Crystal record: InAl4P2Sb3 (R3m)

InAl4P2Sb3 was built from InAl4P2As3 (R3m; itself made from AlAs by substitution) by replacing As by Sb.

Method
Structure relaxed by r2SCAN in our DFT code. Also run on that structure: the hybrid HSE06 (our DFT code).

Computing times, on virtual CPUs of a shared Intel Xeon server
Method | k-points | One run
r2SCAN (our DFT code) | 8×8×8 | 99 s on 2 CPUs
MGGAC (VASP) | 8×8×8 | not given
r2SCAN+D3(BJ)-ATM (our DFT code) | 8×8×8 | 2.7 min on 1 CPU
HISS (our DFT code) | 5×5×5 | 70 s on 4 CPUs
HSE06 (our DFT code) | 5×5×5 | 82 s on 4 CPUs
One run is the wall time to compute the 10-atom cell from scratch, at fixed geometry with those k-points, plus any analysis of its bands, orbitals and charges, which differs between methods.

Spin-orbit coupling is left out of the properties listed below, though the crystal holds Sb. The formation energy's elemental references include orthorhombic P. For the thermal conductivity, force constants were fitted to randomly displaced supercells, with k-meshes of their own, for the phonons' Boltzmann equation with three-phonon, four-phonon and isotope scattering. The crystal is perfect, ordered and at its 0 K volume, and conduction and scattering by electrons are left out. With r2SCAN or PBEsol, half of about 90 measured crystals came within a fifth and nine in ten within a factor of 2, not counting the softest and most anharmonic, for which no value is given. Where a gap was too narrow for Born charges, long-range dipole forces are left out, which in tests changed a value by up to about 10%. A random alloy can conduct several times less than an ordered one, and tens of times less if its masses differ widely. A learned potential lacks long-range dipole forces, and is typically 10 to 25% from DFT.

Structure
{"space_group": "R3m (No. 160, hexagonal axes)", "abc_angstrom": [4.212, 4.212, 52.155], "angles": [90, 90, 120], "sites": [["Al", "3a", 0, 0, 0.0021], ["Al", "3a", 0, 0, 0.4052], ["Al", "3a", 0, 0, 0.7967], ["Al", "3a", 0, 0, 0.2], ["P", "3a", 0, 0, 0.7512], ["P", "3a", 0, 0, 0.5457], ["Sb", "3a", 0, 0, 0.354], ["Sb", "3a", 0, 0, 0.1489], ["Sb", "3a", 0, 0, 0.9514], ["In", "3a", 0, 0, 0.5947]]}

Properties
Property | r2SCAN | HSE06
Band gap (eV) | 0.08 | 0.26
Formation energy (eV/atom) | −0.316 | n/a
Volume per atom (Å³) | 26.71 | n/a
Mean lattice thermal conductivity at 300 K (W/(m K)) | 15.6 | n/a

The r2SCAN gap is so narrow that the bands may be crossed or inverted. The machine-learned potential PET-OMat-S disagrees on the mean lattice thermal conductivity at 300 K, giving 8.0 W/(m K). MGGAC in the program VASP disagrees on the band gap, giving 0.66 eV.

Stability
At 0 K, r2SCAN finds no imaginary vibration at the zone centre.